Relaxed structures from a DFT study of Al on Cd's site in CdSe (P63mc)

They can include metastable forms and reference structures, such as a clean host or a free molecule. Learned potentials proposed many of the starting structures, and made any amorphous part.

A periodic cell (AlCd23Se24, charge +1), relaxed in r2SCAN+rVV10:
48
Lattice="8.6326 0 -7.0431 -4.3163 7.476 -7.0431 4.3163 7.476 7.0431" pbc="T T T"
Se 2.13 8.736 -7.952
Se 6.459 8.695 -7.95
Se 4.294 4.98 -7.92
Cd 6.498 13.703 -7.053
Cd 4.335 2.515 -6.997
Al 8.626 2.488 -7.032
Cd -2.198 6.227 -7
Cd 2.14 6.242 -7.035
Cd 6.455 6.2 -7.049
Cd 8.62 9.941 -7.034
Cd 4.307 9.962 -7.038
Se 8.642 2.497 -4.606
Se 4.304 2.493 -4.354
Se -2.141 6.219 -4.357
Se 2.141 6.232 -4.382
Se 6.474 6.235 -4.411
Se 0.01 9.975 -4.413
Se 4.322 9.974 -4.394
Se 8.653 9.955 -4.382
Se 6.484 13.708 -4.414
Cd 6.481 1.241 -3.558
Cd 8.628 4.994 -3.555
Cd -2.139 8.727 -3.555
Cd 2.127 1.257 -3.501
Cd 0.016 4.947 -3.503
Cd 4.313 5.005 -3.524
Cd 2.166 8.725 -3.513
Cd 6.482 8.728 -3.516
Cd 8.63 12.449 -3.524
Cd 0.023 12.461 -3.524
Cd 4.325 12.466 -3.516
Se 4.321 4.994 -0.876
Se 8.652 4.986 -0.907
Se 2.135 8.668 -0.866
Se 6.519 8.727 -0.868
Se 0.001 12.438 -0.877
Se 4.282 12.49 -0.869
Se 1.966 1.335 -0.791
Se -0.002 4.772 -0.792
Se 10.962 8.829 -0.792
Cd 4.311 9.96 -0.057
Cd 4.29 2.51 -0.009
Cd 2.163 6.188 0.047
Cd 6.491 6.23 0.007
Se 4.325 9.97 2.605
Se 2.168 6.248 2.689
Se 6.488 6.252 2.66
Cd 2.195 8.754 3.538

A periodic cell (AlCd23Se24, charge -1), relaxed in r2SCAN+rVV10:
48
Lattice="8.6326 0 -7.0431 -4.3163 7.476 -7.0431 4.3163 7.476 7.0431" pbc="T T T"
Se 4.214 4.992 -8.032
Se 6.48 8.492 -7.889
Se 2.141 8.759 -7.899
Cd 2.113 6.244 -7.086
Cd -2.149 6.317 -7.135
Cd 8.602 9.856 -7.088
Cd 6.552 13.698 -7.072
Cd 4.418 2.546 -7.002
Cd 4.395 9.881 -7.05
Cd 6.497 5.892 -6.946
Al 7.417 3.214 -6.548
Se 8.665 2.508 -4.481
Se -2.121 6.223 -4.457
Se 2.197 6.25 -4.43
Se 0.008 9.981 -4.409
Se 4.331 10.025 -4.395
Se 8.642 9.998 -4.432
Se 6.466 13.799 -4.428
Se 4.252 2.49 -4.339
Se 6.495 6.343 -4.298
Cd 0.026 4.972 -3.582
Cd 8.631 12.514 -3.614
Cd 6.479 1.34 -3.496
Cd 4.356 5.003 -3.507
Cd 8.61 4.982 -3.475
Cd -2.121 8.69 -3.501
Cd 2.174 8.743 -3.542
Cd 4.318 12.533 -3.548
Cd 6.489 8.829 -3.446
Cd 2.127 1.275 -3.303
Se 0.161 4.808 -0.943
Se 4.395 4.933 -0.853
Se 2.186 8.66 -0.89
Se 10.911 8.727 -0.891
Se 0.035 12.374 -0.88
Se 4.291 12.427 -0.902
Se 8.693 4.934 -0.835
Se 6.56 8.725 -0.817
Se 1.891 1.344 -0.719
Cd 4.175 2.384 -0.045
Cd 2.221 6.157 -0.005
Cd 6.529 6.21 0.02
Cd 4.347 9.924 -0.027
Se 4.345 9.947 2.601
Se 2.133 6.24 2.65
Se 6.458 6.298 2.668
Cd 4.313 5.002 3.515
Cd 2.174 8.761 3.492

A periodic cell (AlCd47Se48, charge +1), relaxed in r2SCAN+rVV10:
96
Lattice="0 0 14.0861 12.9489 7.476 0 0 14.9521 0" pbc="T T T"
Cd 4.286 2.52 0.012
Cd 2.169 6.186 0.033
Cd 6.484 6.236 0.012
Cd 4.31 9.963 0
Cd 8.65 9.997 0.033
Al 12.943 9.963 0.008
Cd 2.107 13.703 0.033
Cd 6.449 13.711 0.012
Cd 10.764 13.665 0.013
Cd 12.943 17.418 0.012
Cd 10.823 21.179 0.012
Se -0.001 2.49 2.431
Se 4.318 2.501 2.647
Se 4.314 9.966 2.647
Se 10.777 13.702 2.648
Se 8.63 17.442 2.642
Se 10.795 21.172 2.648
Se 2.166 6.226 2.664
Se 6.474 6.23 2.655
Se 8.627 9.977 2.664
Se 2.148 13.696 2.664
Se 6.468 13.706 2.655
Se 12.946 17.439 2.655
Cd 2.158 8.729 3.541
Cd 6.463 8.718 3.541
Cd 10.783 8.712 3.483
Cd 4.319 12.451 3.541
Cd 12.942 12.469 3.484
Cd 2.169 16.195 3.484
Cd 6.478 16.197 3.533
Cd 10.785 16.201 3.533
Cd 8.628 19.93 3.533
Cd 4.329 4.986 3.551
Cd 8.619 12.47 3.552
Cd 12.941 19.919 3.551
Se 2.147 1.251 6.126
Se 10.8 8.726 6.125
Se 12.947 12.448 6.126
Se 4.315 4.98 6.193
Se 2.16 8.713 6.184
Se 6.478 8.727 6.184
Se 4.306 12.459 6.184
Se 8.632 12.46 6.194
Se 6.466 16.203 6.178
Se 10.787 16.186 6.178
Se 8.64 19.938 6.177
Se 12.945 19.935 6.194
Cd -0.001 2.491 7.013
Cd 2.146 6.218 7.048
Cd 6.479 6.231 7.048
Cd 8.646 9.961 7.049
Cd 2.153 13.72 7.048
Cd 6.467 13.709 7.049
Cd 8.631 17.443 7.049
Cd 12.946 17.436 7.049
Cd 4.301 2.484 7.054
Cd 10.79 6.245 7.054
Cd 4.314 9.966 7.064
Cd 10.802 13.695 7.054
Se -0.001 2.49 9.659
Se 2.137 6.219 9.706
Se 6.473 6.229 9.696
Se 10.787 6.256 9.711
Se 4.314 9.966 9.714
Se 8.65 9.953 9.707
Se 2.157 13.726 9.706
Se 6.47 13.704 9.697
Se 10.812 13.69 9.711
Se 4.292 17.428 9.711
Se 8.631 17.442 9.702
Se 12.947 17.44 9.697
Cd 4.315 4.982 10.548
Cd 8.63 12.458 10.548
Cd 12.945 19.933 10.546
Cd 2.126 1.256 10.584
Cd 0.004 4.949 10.584
Cd 8.631 4.984 10.567
Cd 2.154 8.717 10.576
Cd 6.477 8.719 10.576
Cd 10.816 8.742 10.584
Cd 4.312 12.461 10.576
Cd 6.471 16.196 10.568
Cd 10.789 16.193 10.568
Se 4.325 4.992 13.199
Se 8.656 5.002 13.219
Se 2.148 8.673 13.227
Se 6.508 8.736 13.227
Se 4.273 12.481 13.227
Se 8.606 12.462 13.199
Se 6.432 16.209 13.22
Se 10.789 16.154 13.22
Se 12.943 19.911 13.198
Se 1.97 1.341 13.295
Se 10.963 8.824 13.295
Se 12.944 12.248 13.295
Cd 8.627 17.439 14.082

A periodic cell (AlCd23Se24, charge +1), relaxed in HSE06:
48
Lattice="8.6326 0 -7.0431 -4.3163 7.476 -7.0431 4.3163 7.476 7.0431" pbc="T T T"
Se 2.13 8.736 -7.952
Se 6.459 8.695 -7.95
Se 4.294 4.98 -7.92
Cd 6.498 13.703 -7.053
Cd 4.335 2.515 -6.997
Al 8.626 2.488 -7.032
Cd -2.198 6.227 -7
Cd 2.14 6.242 -7.035
Cd 6.455 6.2 -7.049
Cd 8.62 9.941 -7.034
Cd 4.307 9.962 -7.038
Se 8.642 2.497 -4.606
Se 4.304 2.493 -4.354
Se -2.141 6.219 -4.357
Se 2.141 6.232 -4.382
Se 6.474 6.235 -4.411
Se 0.01 9.975 -4.413
Se 4.322 9.974 -4.394
Se 8.653 9.955 -4.382
Se 6.484 13.708 -4.414
Cd 6.481 1.241 -3.558
Cd 8.628 4.994 -3.555
Cd -2.139 8.727 -3.555
Cd 2.127 1.257 -3.501
Cd 0.016 4.947 -3.503
Cd 4.313 5.005 -3.524
Cd 2.166 8.725 -3.513
Cd 6.482 8.728 -3.516
Cd 8.63 12.449 -3.524
Cd 0.023 12.461 -3.524
Cd 4.325 12.466 -3.516
Se 4.321 4.994 -0.876
Se 8.652 4.986 -0.907
Se 2.135 8.668 -0.866
Se 6.519 8.727 -0.868
Se 0.001 12.438 -0.877
Se 4.282 12.49 -0.869
Se 1.966 1.335 -0.791
Se -0.002 4.772 -0.792
Se 10.962 8.829 -0.792
Cd 4.311 9.96 -0.057
Cd 4.29 2.51 -0.009
Cd 2.163 6.188 0.047
Cd 6.491 6.23 0.007
Se 4.325 9.97 2.605
Se 2.168 6.248 2.689
Se 6.488 6.252 2.66
Cd 2.195 8.754 3.538

A periodic cell (AlCd23Se24, net moment 1 μB), relaxed in HSE06:
48
Lattice="8.6326 0 -7.0431 -4.3163 7.476 -7.0431 4.3163 7.476 7.0431" pbc="T T T"
Se 2.125 8.729 -7.953
Se 6.453 8.686 -7.951
Se 4.287 4.972 -7.921
Cd 6.445 6.193 -7.051
Cd 6.489 13.697 -7.054
Cd 4.325 2.505 -7.001
Al 8.622 2.482 -7.038
Cd 2.132 6.237 -7.037
Cd 8.61 9.934 -7.035
Cd 4.301 9.957 -7.041
Se 8.637 2.491 -4.609
Se 4.301 2.489 -4.359
Se -2.144 6.214 -4.362
Se 2.141 6.225 -4.385
Se 6.472 6.23 -4.414
Se 0.004 9.97 -4.415
Se 4.317 9.969 -4.396
Se 8.649 9.954 -4.383
Se 6.48 13.704 -4.415
Cd 6.476 1.238 -3.557
Cd 8.626 4.989 -3.555
Cd -2.147 8.723 -3.554
Cd 0.014 4.941 -3.507
Cd 4.313 5 -3.523
Cd 2.158 8.72 -3.517
Cd 6.479 8.724 -3.52
Cd 8.626 12.45 -3.524
Cd 0.017 12.456 -3.524
Cd 4.32 12.463 -3.519
Se 4.312 4.989 -0.877
Se 8.643 4.981 -0.908
Se 2.128 8.667 -0.872
Se 6.508 8.72 -0.874
Se -0.007 12.432 -0.878
Se 4.275 12.484 -0.873
Se 1.964 1.331 -0.797
Se -0.005 4.766 -0.799
Se 10.955 8.82 -0.797
Cd 4.303 9.956 -0.059
Cd 4.288 2.506 -0.01
Cd 2.156 6.188 0.042
Cd 6.483 6.225 0.004
Cd 2.11 13.695 0.041
Se 4.318 9.964 2.601
Se 2.165 6.243 2.683
Se 6.482 6.247 2.658
Cd 2.189 8.748 3.538
Cd 6.438 8.731 3.536

A periodic cell (AlCd23Se24, charge -1), relaxed in HSE06:
48
Lattice="8.6326 0 -7.0431 -4.3163 7.476 -7.0431 4.3163 7.476 7.0431" pbc="T T T"
Se 4.214 4.994 -8.027
Se 6.47 8.515 -7.893
Se 2.131 8.758 -7.901
Cd 2.116 6.245 -7.086
Cd -2.157 6.313 -7.124
Cd 8.6 9.856 -7.087
Cd 6.547 13.698 -7.073
Cd 4.41 2.556 -6.997
Cd 6.476 5.908 -6.951
Cd 4.38 9.885 -7.047
Al 7.42 3.219 -6.546
Se 8.655 2.51 -4.463
Se -2.108 6.213 -4.446
Se 2.202 6.245 -4.433
Se 0.011 9.971 -4.403
Se 4.34 10.015 -4.392
Se 8.647 9.996 -4.433
Se 6.47 13.789 -4.428
Se 4.268 2.497 -4.336
Se 6.494 6.323 -4.309
Cd 0.042 4.962 -3.577
Cd 8.637 12.511 -3.611
Cd 6.479 1.333 -3.496
Cd 4.36 5.002 -3.509
Cd 8.609 4.984 -3.482
Cd -2.12 8.684 -3.507
Cd 2.179 8.735 -3.544
Cd 6.498 8.811 -3.453
Cd 4.322 12.523 -3.546
Cd 2.14 1.273 -3.32
Se 0.141 4.835 -0.935
Se 4.389 4.944 -0.856
Se 2.184 8.665 -0.892
Se 10.896 8.736 -0.886
Se 0.029 12.373 -0.879
Se 4.287 12.442 -0.9
Se 8.687 4.937 -0.84
Se 6.556 8.732 -0.821
Se 1.919 1.331 -0.74
Cd 4.175 2.4 -0.041
Cd 2.22 6.163 -0.003
Cd 6.525 6.216 0.019
Cd 4.343 9.935 -0.028
Se 4.346 9.946 2.603
Se 2.142 6.234 2.651
Se 6.463 6.287 2.672
Cd 4.316 4.992 3.516
Cd 2.178 8.756 3.493

A periodic cell (AlCd23Se24, charge +1), relaxed in DD-RSH-CAM:
48
Lattice="8.6326 0 -7.0431 -4.3163 7.476 -7.0431 4.3163 7.476 7.0431" pbc="T T T"
Se 2.13 8.736 -7.952
Se 6.459 8.695 -7.95
Se 4.294 4.98 -7.92
Cd 6.498 13.703 -7.053
Cd 4.335 2.515 -6.997
Al 8.626 2.488 -7.032
Cd -2.198 6.227 -7
Cd 2.14 6.242 -7.035
Cd 6.455 6.2 -7.049
Cd 8.62 9.941 -7.034
Cd 4.307 9.962 -7.038
Se 8.642 2.497 -4.606
Se 4.304 2.493 -4.354
Se -2.141 6.219 -4.357
Se 2.141 6.232 -4.382
Se 6.474 6.235 -4.411
Se 0.01 9.975 -4.413
Se 4.322 9.974 -4.394
Se 8.653 9.955 -4.382
Se 6.484 13.708 -4.414
Cd 6.481 1.241 -3.558
Cd 8.628 4.994 -3.555
Cd -2.139 8.727 -3.555
Cd 2.127 1.257 -3.501
Cd 0.016 4.947 -3.503
Cd 4.313 5.005 -3.524
Cd 2.166 8.725 -3.513
Cd 6.482 8.728 -3.516
Cd 8.63 12.449 -3.524
Cd 0.023 12.461 -3.524
Cd 4.325 12.466 -3.516
Se 4.321 4.994 -0.876
Se 8.652 4.986 -0.907
Se 2.135 8.668 -0.866
Se 6.519 8.727 -0.868
Se 0.001 12.438 -0.877
Se 4.282 12.49 -0.869
Se 1.966 1.335 -0.791
Se -0.002 4.772 -0.792
Se 10.962 8.829 -0.792
Cd 4.311 9.96 -0.057
Cd 4.29 2.51 -0.009
Cd 2.163 6.188 0.047
Cd 6.491 6.23 0.007
Se 4.325 9.97 2.605
Se 2.168 6.248 2.689
Se 6.488 6.252 2.66
Cd 2.195 8.754 3.538

A periodic cell (AlCd23Se24, net moment 1 μB), relaxed in DD-RSH-CAM:
48
Lattice="8.6326 0 -7.0431 -4.3163 7.476 -7.0431 4.3163 7.476 7.0431" pbc="T T T"
Se 2.124 8.729 -7.954
Se 6.453 8.685 -7.952
Se 4.288 4.971 -7.92
Cd 6.449 6.191 -7.053
Cd 6.489 13.701 -7.056
Cd 4.329 2.504 -7.002
Al 8.621 2.482 -7.037
Cd 2.133 6.237 -7.037
Cd 8.61 9.934 -7.035
Cd 4.301 9.957 -7.041
Se 8.637 2.491 -4.618
Se 4.301 2.488 -4.358
Se -2.143 6.215 -4.362
Se 2.14 6.225 -4.384
Se 6.473 6.229 -4.415
Se 0.002 9.97 -4.416
Se 4.317 9.969 -4.396
Se 8.65 9.954 -4.383
Se 6.48 13.705 -4.416
Cd 6.479 1.24 -3.559
Cd 8.626 4.985 -3.556
Cd -2.15 8.725 -3.556
Cd 2.121 1.256 -3.504
Cd 0.013 4.941 -3.504
Cd 4.313 5 -3.523
Cd 2.157 8.72 -3.518
Cd 6.479 8.723 -3.52
Cd 0.017 12.455 -3.524
Cd 4.321 12.463 -3.519
Cd 8.626 12.45 -3.524
Se 4.311 4.988 -0.876
Se 8.644 4.981 -0.909
Se 2.127 8.666 -0.871
Se 6.509 8.72 -0.873
Se -0.007 12.433 -0.877
Se 4.274 12.485 -0.872
Se 1.955 1.336 -0.794
Se -0.005 4.756 -0.795
Se 10.963 8.825 -0.793
Cd 4.303 9.956 -0.059
Cd 4.285 2.504 -0.012
Cd 2.153 6.186 0.041
Cd 6.483 6.225 0.004
Cd 2.109 13.699 0.041
Se 4.318 9.964 2.601
Se 2.164 6.243 2.683
Se 6.482 6.248 2.659
Cd 2.189 8.747 3.541

A periodic cell (AlCd23Se24, charge -1), relaxed in DD-RSH-CAM:
48
Lattice="8.6326 0 -7.0431 -4.3163 7.476 -7.0431 4.3163 7.476 7.0431" pbc="T T T"
Se 4.213 4.996 -8.03
Se 6.47 8.514 -7.896
Se 2.129 8.759 -7.9
Cd 2.115 6.246 -7.086
Cd -2.161 6.316 -7.123
Cd 8.601 9.854 -7.087
Cd 6.548 13.7 -7.074
Cd 4.414 2.558 -6.997
Cd 6.476 5.91 -6.954
Cd 4.38 9.884 -7.047
Al 7.426 3.214 -6.545
Se 8.66 2.507 -4.47
Se -2.106 6.213 -4.446
Se 2.202 6.244 -4.433
Se 0.01 9.972 -4.403
Se 4.34 10.014 -4.392
Se 8.649 9.996 -4.433
Se 6.47 13.79 -4.429
Se 4.265 2.495 -4.335
Se 6.494 6.324 -4.31
Cd 0.043 4.961 -3.574
Cd 8.637 12.512 -3.614
Cd 6.482 1.335 -3.497
Cd 4.36 5.001 -3.51
Cd 8.608 4.981 -3.483
Cd -2.121 8.684 -3.51
Cd 2.178 8.735 -3.544
Cd 6.499 8.812 -3.453
Cd 4.322 12.524 -3.547
Cd 2.136 1.274 -3.316
Se 0.141 4.825 -0.932
Se 4.39 4.943 -0.855
Se 2.184 8.663 -0.891
Se 10.906 8.738 -0.884
Se 0.03 12.372 -0.879
Se 4.285 12.444 -0.899
Se 8.689 4.936 -0.84
Se 6.558 8.733 -0.82
Se 1.906 1.338 -0.733
Cd 4.17 2.401 -0.041
Cd 2.217 6.16 -0.003
Cd 6.527 6.216 0.019
Cd 4.343 9.936 -0.029
Se 4.345 9.947 2.602
Se 2.141 6.234 2.652
Se 6.462 6.288 2.673
Cd 4.315 4.992 3.515
Cd 2.179 8.756 3.495
